Relaxed structures: Ga2Sn2Bi

Films of Ga2Sn2Bi with (101) faces were cut to different thicknesses. Each has the bulk's composition, and bare surfaces. Indices refer to the conventional cell of the ordered crystal (I4/mmm). The in-plane lattice was held at the bulk's, and all atoms relaxed.

Ga2Sn2Bi (I4/mmm), relaxed in WC (SIESTA):
{"group": "I4/mmm", "cell": {"a": 3.892, "c": 16.643}, "sites": [["Bi", "2a", 0, 0, 0], ["Ga", "4d", 0, 0.5, 0.25], ["Sn", "4e", 0, 0, 0.3873]]}

The (101) surface of Ga2Sn2Bi (I4/mmm), 3.8 Å film, relaxed in r2SCAN (VASP) (doubtful):
5
Lattice="3.9215 0 0 -1.9608 8.395 0 0 0 15.905" pbc="T T F"
Sn 1.961 1.27 6.969
Ga 0 3.177 7.104
Bi 1.961 7.532 7.952
Ga 1.961 3.492 8.801
Sn 0 5.399 8.936

The (101) surface of Ga2Sn2Bi (I4/mmm), 3.8 Å film, relaxed in PBEsol (VASP):
5
Lattice="3.8503 0 0 -1.9251 8.4932 0 0 0 15.905" pbc="T T F"
Sn 1.925 1.282 7.015
Ga 0 3.244 7.061
Bi 1.925 7.62 7.952
Ga 1.925 3.503 8.844
Sn 0 5.465 8.89

The (101) surface of Ga2Sn2Bi (I4/mmm), 3.8 Å film, relaxed in WC (SIESTA):
5
Lattice="3.8921 0 0 -1.946 8.546 0 0 0 15.905" pbc="T T F"
Sn 1.946 1.301 7.017
Ga 0 3.287 7.025
Bi 1.946 7.667 7.952
Ga 1.946 3.502 8.88
Sn 0 5.488 8.888

The (101) surface of Ga2Sn2Bi (I4/mmm), 7.5 Å film, relaxed in r2SCAN (VASP):
10
Lattice="3.9215 0 0 -1.9608 8.395 0 0 0 19.6553" pbc="T T F"
Sn 1.961 1.833 6.446
Ga 0 3.431 7.564
Bi 1.961 8.384 8.339
Sn 0 5.897 8.653
Ga 1.961 2.241 9.25
Ga 0 3.565 10.405
Sn 0 8.304 11.002
Bi 1.961 5.817 11.316
Ga 1.961 2.374 12.092
Sn 0 3.973 13.21

The (101) surface of Ga2Sn2Bi (I4/mmm), 7.5 Å film, relaxed in PBEsol (VASP):
10
Lattice="3.8503 0 0 -1.9251 8.4932 0 0 0 19.6553" pbc="T T F"
Sn 1.925 1.858 6.451
Ga 0 3.509 7.577
Bi 0 0.021 8.362
Sn 0 5.988 8.672
Ga 1.925 2.265 9.252
Ga 0 3.608 10.404
Sn 0 8.379 10.984
Bi 1.925 5.853 11.293
Ga 1.925 2.365 12.078
Sn 0 4.016 13.204

The (101) surface of Ga2Sn2Bi (I4/mmm), 7.5 Å film, relaxed in WC (SIESTA):
10
Lattice="3.8921 0 0 -1.946 8.546 0 0 0 19.6553" pbc="T T F"
Sn 1.946 1.847 6.434
Ga 0 3.526 7.55
Bi 0 0.022 8.346
Sn 0 6.027 8.656
Ga 1.946 2.282 9.251
Ga 0 3.628 10.404
Sn 0 8.429 10.999
Bi 1.946 5.889 11.309
Ga 1.946 2.384 12.106
Sn 0 4.063 13.221
